Relaxed structures: GaAlP2

In GaAlP2, a fraction x of the P atoms was replaced by As. Every composition used one cell of 8 atoms with 4 of these sites, and the atoms and the lattice relaxed.

Ga2Al2AsP3 (Fmm2), relaxed in PBE:
{"group": "Fmm2", "cell": {"a": 7.871, "b": 7.871, "c": 11.116}, "sites": [["Al", "8c", 0, 0.2436, 0.2477], ["As", "4a", 0, 0, 0.874], ["Ga", "8d", 0.2441, 0, 0.5022], ["P", "4a", 0, 0, 0.3747], ["P", "8b", 0.25, 0.25, 0.1257]]}

GaAlAsP (I212121), relaxed in PBE:
{"group": "I2_12_12_1", "cell": {"a": 5.623, "b": 5.624, "c": 11.223}, "sites": [["Al", "4a", 0.2369, 0.5, 0.75], ["As", "4c", 0, 0.25, 0.1261], ["Ga", "4b", 0.25, 0.0119, 0.5], ["P", "4c", 0, 0.25, 0.6254]]}

Ga2Al2As3P (Fmm2), relaxed in PBE:
{"group": "Fmm2", "cell": {"a": 8.033, "b": 8.034, "c": 11.345}, "sites": [["Al", "8d", 0.2433, 0, 0.7477], ["As", "4a", 0, 0, 0.1262], ["As", "8b", 0.25, 0.25, 0.3743], ["Ga", "8c", 0, 0.244, 0.5022], ["P", "4a", 0, 0, 0.6255]]}
